Computed properties of In2Au4SbBi (Cmme)

This crystal was modelled from In2Au4SbBi (Fmmm) by rearranging the In and Sb atoms into a pattern of space group Cmme.

Method
The geometry is from PBEsol (VASP, 450 eV cutoff) under symmetry constraints. Single-point runs followed with the hybrid HSE06 (VASP). Values from the machine-learned potential PET-MAD-S 1.6 follow a separate relaxation.

Computing times, on virtual CPUs of a shared Intel Xeon server
Method | k-points | One run
PBEsol (VASP) | 5×5×4 | not given
r2SCAN (GPAW) | 5×5×4 | 27 min on 8 CPUs
rMS-RPBEl (VASP) | 5×5×4 | not given
HSE06 (VASP) | 6×6×4 | not given
PET-MAD-S 1.6 | n/a | under 1 s on 1 CPU
One run is the wall time to compute the 16-atom cell from scratch, at fixed geometry with those k-points, plus any analysis of its bands, orbitals and charges, which differs between methods. HSE06 (VASP) takes its exact exchange from every second k-point along each axis.

In a related crystal, the density of states within 0.4 eV of E_F still moved on a denser k-mesh. HSE06 tends to make a metal's bands too wide and its moments too large, so a GGA is often nearer to measurement. The density of states is a broadened average over interpolated bands, and can be 20% or more from the value at the Fermi level itself. The k-mesh alone changes the proportions of a cell here by 1.9%, so axial ratios and single lattice constants are uncertain by about that much.

Structure
data_In2Au4SbBi
_symmetry_space_group_name_H-M 'Cmme'
_symmetry_Int_Tables_number 67
_cell_length_a 8.339
_cell_length_b 11.342
_cell_length_c 7.775
_cell_angle_alpha 90
_cell_angle_beta 90
_cell_angle_gamma 90
loop_
_atom_site_label
_atom_site_fract_x
_atom_site_fract_y
_atom_site_fract_z
In1 0.25 0 0.5
Sb1 0.25 0 0
In2 0 0.25 0.2528
Au1 0.25 0.25 0.5
Au2 0.25 0.25 0
Au3 0 0.0074 0.2501
Bi1 0 0.25 0.7483

Stability
At 0 K, PET-MAD-S 1.6 finds no imaginary vibration at the zone centre. In PBEsol another ordering, of space group Fmmm, lies 8 meV/atom lower.

Properties
Formation energy (eV/atom): PBEsol gives −0.073, PET-MAD-S 1.6 gives −0.074
Volume per atom (Å³): PBEsol gives 22.98, PET-MAD-S 1.6 gives 23.49
Bulk modulus (GPa): PET-MAD-S 1.6 gives 78
Density of states within 0.4 eV of E_F (states/eV per atom): PBEsol gives 0.42, HSE06 gives 0.36

It has no band gap in PBEsol. It has none in HSE06 either.